Relaxed structures: TiAu2Cu

In TiAu2Cu, one Au atom in 16 was replaced by Pd, Pt or Hg. All runs used one cell of 32 atoms, in which the atoms and the lattice relaxed.

TiAu2Cu (P4/mmm), spin-polarized, relaxed in r2SCAN:
{"group": "P4/mmm", "cell": {"a": 3.014, "c": 6.912}, "sites": [["Au", "2h", 0.5, 0.5, 0.2651], ["Cu", "1b", 0, 0, 0.5], ["Ti", "1a", 0, 0, 0]]}

TiAu2Cu (P4/mmm), spin-polarized, relaxed in PBEsol:
{"group": "P4/mmm", "cell": {"a": 2.985, "c": 6.864}, "sites": [["Au", "2h", 0.5, 0.5, 0.2644], ["Cu", "1b", 0, 0, 0.5], ["Ti", "1a", 0, 0, 0]]}

TiAu2Cu (P4/mmm), spin-polarized, relaxed in HSE06:
{"group": "P4/mmm", "cell": {"a": 3.003, "c": 7.04}, "sites": [["Au", "2h", 0.5, 0.5, 0.2633], ["Cu", "1b", 0, 0, 0.5], ["Ti", "1a", 0, 0, 0]]}

Pd substituting for Au in TiAu2Cu (P4/mmm), 1 in 16, spin-polarized, relaxed in r2SCAN:
{"group": "I4mm", "cell": {"a": 8.483, "c": 13.882}, "sites": [["Au", "2a", 0, 0, 0.3671], ["Au", "2a", 0, 0, 0.6323], ["Au", "2a", 0, 0, 0.867], ["Au", "4b", 0, 0.5, 0.1324], ["Au", "4b", 0, 0.5, 0.3678], ["Au", "8c", 0.2474, 0.2474, 0.1326], ["Au", "8c", 0.25, 0.25, 0.8676], ["Cu", "8d", 0, 0.2479, 0.2496], ["Cu", "8d", 0, 0.25, 0.7495], ["Pd", "2a", 0, 0, 0.1303], ["Ti", "8d", 0, 0.2477, 0.0009], ["Ti", "8d", 0, 0.2498, 0.5005]]}

Pd substituting for Au in TiAu2Cu (P4/mmm), 1 in 16, spin-polarized, relaxed in PBEsol:
{"group": "I4mm", "cell": {"a": 8.406, "c": 13.782}, "sites": [["Au", "2a", 0, 0, 0.3678], ["Au", "2a", 0, 0, 0.6319], ["Au", "2a", 0, 0, 0.8672], ["Au", "4b", 0, 0.5, 0.132], ["Au", "4b", 0, 0.5, 0.3683], ["Au", "8c", 0.2478, 0.2478, 0.1323], ["Au", "8c", 0.25, 0.25, 0.8681], ["Cu", "8d", 0, 0.2477, 0.2496], ["Cu", "8d", 0, 0.2502, 0.7496], ["Pd", "2a", 0, 0, 0.1289], ["Ti", "8d", 0, 0.2474, 0.001], ["Ti", "8d", 0, 0.2499, 0.5004]]}

Pd substituting for Au in TiAu2Cu (P4/mmm), 1 in 16, spin-polarized, relaxed in HSE06:
{"group": "I4mm", "cell": {"a": 8.465, "c": 14.108}, "sites": [["Au", "2a", 0, 0, 0.3685], ["Au", "2a", 0, 0, 0.6315], ["Au", "2a", 0, 0, 0.8676], ["Au", "4b", 0, 0.5, 0.1318], ["Au", "4b", 0, 0.5, 0.3686], ["Au", "8c", 0.248, 0.248, 0.1316], ["Au", "8c", 0.2499, 0.2499, 0.3684], ["Cu", "8d", 0, 0.2477, 0.2494], ["Cu", "8d", 0, 0.2501, 0.7498], ["Pd", "2a", 0, 0, 0.1292], ["Ti", "8d", 0, 0.2473, 0.0009], ["Ti", "8d", 0, 0.2501, 0.5004]]}

Pt substituting for Au in TiAu2Cu (P4/mmm), 1 in 16, spin-polarized, relaxed in r2SCAN (doubtful: the cells may differ in a second way, such as a distortion that only some of them made, so their differences needn't come from the stated change):
{"group": "I4mm", "cell": {"a": 8.733, "c": 13.137}, "sites": [["Au", "2a", 0, 0, 0.3534], ["Au", "2a", 0, 0, 0.6428], ["Au", "2a", 0, 0, 0.8561], ["Au", "4b", 0, 0.5, 0.1176], ["Au", "4b", 0, 0.5, 0.3824], ["Au", "8c", 0.2496, 0.2496, 0.8673], ["Au", "8c", 0.2498, 0.2498, 0.6336], ["Cu", "8d", 0, 0.264, 0.2491], ["Cu", "8d", 0, 0.267, 0.7502], ["Pt", "2a", 0, 0, 0.1375], ["Ti", "8d", 0, 0.2308, 0.0025], ["Ti", "8d", 0, 0.2329, 0.4997]]}

Pt substituting for Au in TiAu2Cu (P4/mmm), 1 in 16, spin-polarized, relaxed in PBEsol (doubtful: the cells may differ in a second way, such as a distortion that only some of them made, so their differences needn't come from the stated change):
{"group": "I4mm", "cell": {"a": 8.82, "c": 12.574}, "sites": [["Au", "2a", 0, 0, 0.3565], ["Au", "2a", 0, 0, 0.6376], ["Au", "2a", 0, 0, 0.863], ["Au", "4b", 0, 0.5, 0.1256], ["Au", "4b", 0, 0.5, 0.3748], ["Au", "8c", 0.2492, 0.2492, 0.8686], ["Au", "8c", 0.2494, 0.2494, 0.6332], ["Cu", "8d", 0, 0.2554, 0.2487], ["Cu", "8d", 0, 0.2572, 0.7507], ["Pt", "2a", 0, 0, 0.1273], ["Ti", "8d", 0, 0.241, 0.4994], ["Ti", "8d", 0, 0.2423, 0.003]]}

Pt substituting for Au in TiAu2Cu (P4/mmm), 1 in 16, spin-polarized, relaxed in HSE06 (doubtful: the cells may differ in a second way, such as a distortion that only some of them made, so their differences needn't come from the stated change):
{"group": "I4mm", "cell": {"a": 8.726, "c": 13.268}, "sites": [["Au", "2a", 0, 0, 0.3527], ["Au", "2a", 0, 0, 0.6438], ["Au", "2a", 0, 0, 0.8556], ["Au", "4b", 0, 0.5, 0.1143], ["Au", "4b", 0, 0.5, 0.3859], ["Au", "8c", 0.2497, 0.2497, 0.6321], ["Au", "8c", 0.2498, 0.2498, 0.8687], ["Cu", "8d", 0, 0.2661, 0.249], ["Cu", "8d", 0, 0.2692, 0.7503], ["Pt", "2a", 0, 0, 0.1376], ["Ti", "8d", 0, 0.2286, 0.0026], ["Ti", "8d", 0, 0.2306, 0.4998]]}

Hg substituting for Au in TiAu2Cu (P4/mmm), 1 in 16, spin-polarized, relaxed in r2SCAN:
{"group": "I4mm", "cell": {"a": 8.534, "c": 13.872}, "sites": [["Au", "2a", 0, 0, 0.3647], ["Au", "2a", 0, 0, 0.6353], ["Au", "2a", 0, 0, 0.8658], ["Au", "4b", 0, 0.5, 0.1291], ["Au", "4b", 0, 0.5, 0.3703], ["Au", "8c", 0.2494, 0.2494, 0.6322], ["Au", "8c", 0.2499, 0.2499, 0.8673], ["Cu", "8d", 0, 0.2533, 0.7499], ["Cu", "8d", 0, 0.2584, 0.2512], ["Hg", "2a", 0, 0, 0.1408], ["Ti", "8d", 0, 0.2461, 0.4997], ["Ti", "8d", 0, 0.2493, 0.9984]]}

Hg substituting for Au in TiAu2Cu (P4/mmm), 1 in 16, spin-polarized, relaxed in PBEsol:
{"group": "I4mm", "cell": {"a": 8.478, "c": 13.689}, "sites": [["Au", "2a", 0, 0, 0.3673], ["Au", "2a", 0, 0, 0.6323], ["Au", "2a", 0, 0, 0.8694], ["Au", "4b", 0, 0.5, 0.1318], ["Au", "4b", 0, 0.5, 0.3676], ["Au", "8c", 0.2492, 0.2492, 0.632], ["Au", "8c", 0.2498, 0.2498, 0.8676], ["Cu", "8d", 0, 0.2495, 0.7501], ["Cu", "8d", 0, 0.254, 0.251], ["Hg", "2a", 0, 0, 0.1373], ["Ti", "8d", 0, 0.2493, 0.4995], ["Ti", "8d", 0, 0.2536, 0.9985]]}

Hg substituting for Au in TiAu2Cu (P4/mmm), 1 in 16, spin-polarized, relaxed in HSE06:
{"group": "I4mm", "cell": {"a": 8.506, "c": 14.118}, "sites": [["Au", "2a", 0, 0, 0.3676], ["Au", "2a", 0, 0, 0.6317], ["Au", "2a", 0, 0, 0.8697], ["Au", "4b", 0, 0.5, 0.1311], ["Au", "4b", 0, 0.5, 0.3683], ["Au", "8c", 0.2494, 0.2494, 0.631], ["Au", "8c", 0.2498, 0.2498, 0.8684], ["Cu", "8d", 0, 0.2495, 0.7499], ["Cu", "8d", 0, 0.2549, 0.2512], ["Hg", "2a", 0, 0, 0.138], ["Ti", "8d", 0, 0.2496, 0.4996], ["Ti", "8d", 0, 0.253, 0.9985]]}
